ZrVS3Se (P3m1)

ZrVS3Se was derived from ZrTiS3Se (P3m1; itself made from ZrTiS4 by substitution) by replacing Ti by V.

We optimised the atoms and lattice with plane-wave PBE+D3(BJ) in VASP, keeping the symmetry.

Computing times, on virtual CPUs of a shared server
Method | k-points | One run
PBE+D3(BJ) (VASP) | 12×12×3 | 2.8 min on 2 CPUs
One run is the wall time to compute the 6-atom cell from scratch, at fixed geometry with those k-points, plus any analysis of its bands, orbitals and charges, which differs between methods.

The density of states is a broadened average over interpolated bands, and can be 20% or more from the value at the Fermi level itself. The orbitals' densities at the program's own Fermi level add up to more than the PBE+D3(BJ) density of states. Two such values in three are over 10% too low, and some by half. The formation energy's elemental references include the S8 molecule. Bulk ZrVS3Se was computed with parallel spins. At its relaxed geometry under PBE+D3(BJ), the lower of two antiparallel starts ends within 15 meV per magnetic atom, so the true order is left open.

Trigonal, P3m1 (No. 156), with a = 3.474 Å, c = 11.357 Å
S 1a (0, 0, 0.6393), 1c (2/3, 1/3, 0.3683), 1c (2/3, 1/3, 0.8758)
V 1b (1/3, 2/3, 0.9876)
Se 1a (0, 0, 0.1249)
Zr 1b (1/3, 2/3, 0.5040)

Property | PBE+D3(BJ)
Formation energy (eV/atom) | −1.188
Spin moment per atom (μB) | 0.17
Volume per atom (Å³) | 19.78
Density of states at E_F (states/eV per atom) | 0.29

It has no band gap in PBE+D3(BJ), and the states at the Fermi level are mainly V d.